MoCo3Pt4 (I4/mmm)

MoCo3Pt4 was modelled from MoCo3Ni4 (I4/mmm) by replacing Ni by Pt.

VASP relaxed the cell in r2SCAN, with PBE PAW potentials (Co, Mo_sv, Pt), a 450 eV cutoff, Gaussian smearing of 0.1 eV. A copy was also relaxed with PBEsol (VASP) and the machine-learned potential PET-OMat-S.

Computing times, on virtual CPUs of a shared AMD EPYC server
Method | k-points | One run
r2SCAN (VASP) | 11×11×11 | not given
r2SCAN (GPAW) | 11×11×11 | 43 min on 8 CPUs
PBEsol (VASP) | 11×11×11 | not given
TASK (VASP) | 11×11×11 | not given
PET-OMat-S | n/a | under 1 s on 1 CPU
PBEsol+DMFT (w2dynamics) | 10×10×10 | not given
One run is the wall time to compute the 8-atom cell from scratch, at fixed geometry with those k-points, plus any analysis of its bands, orbitals and charges, which differs between methods. DMFT's k-points and times are for primitive cells, which can have fewer atoms, and one run covers its bands and all the iterations of its loop.

r2SCAN tends to overstate a metal's moments. The density of states is a broadened average over interpolated bands, and can be 20% or more from the value at the Fermi level itself. The spins were started parallel, and another order may lie lower.

Formation energy (eV/atom): r2SCAN gives −0.175, PBEsol gives −0.130, PET-OMat-S gives −0.136
Spin moment per atom (μB): r2SCAN gives 0.87, PBEsol gives 0.63
Volume per atom (Å³): r2SCAN gives 13.89, PBEsol gives 13.37, PET-OMat-S gives 13.87
Bulk modulus (GPa): PET-OMat-S gives 187
Density of states within 0.4 eV of E_F (states/eV per atom): r2SCAN gives 0.78, PBEsol gives 1.19

It has no band gap in r2SCAN, and the states at the Fermi level are mainly Co d, Pt d and Mo d. The force field EAM disagrees on the bulk modulus, giving 235 GPa. Dynamical mean-field theory (PBEsol+DMFT in w2dynamics; U = 7.3 eV and J = 0.88 eV on Co d; U = 3.2 eV and J = 0.53 eV on Mo d) describes the paramagnet at 600 K. Such results depend on U and J. The paramagnet is a metal whose quasiparticles are damped, so its mass enhancement is rough. It has a mass enhancement of 3.2 and unscreened d moments of up to 1.5 μB.

At 0 K, PET-OMat-S finds no imaginary vibration in a supercell of 32 atoms.

data_MoCo3Pt4
_symmetry_space_group_name_H-M 'I4/mmm'
_symmetry_Int_Tables_number 139
_cell_length_a 3.801
_cell_length_b 3.801
_cell_length_c 15.381
_cell_angle_alpha 90
_cell_angle_beta 90
_cell_angle_gamma 90
loop_
_atom_site_label
_atom_site_fract_x
_atom_site_fract_y
_atom_site_fract_z
Co1 0 0 0.5
Co2 0 0 0.2522
Pt1 0 0.5 0.1251
Mo1 0 0 0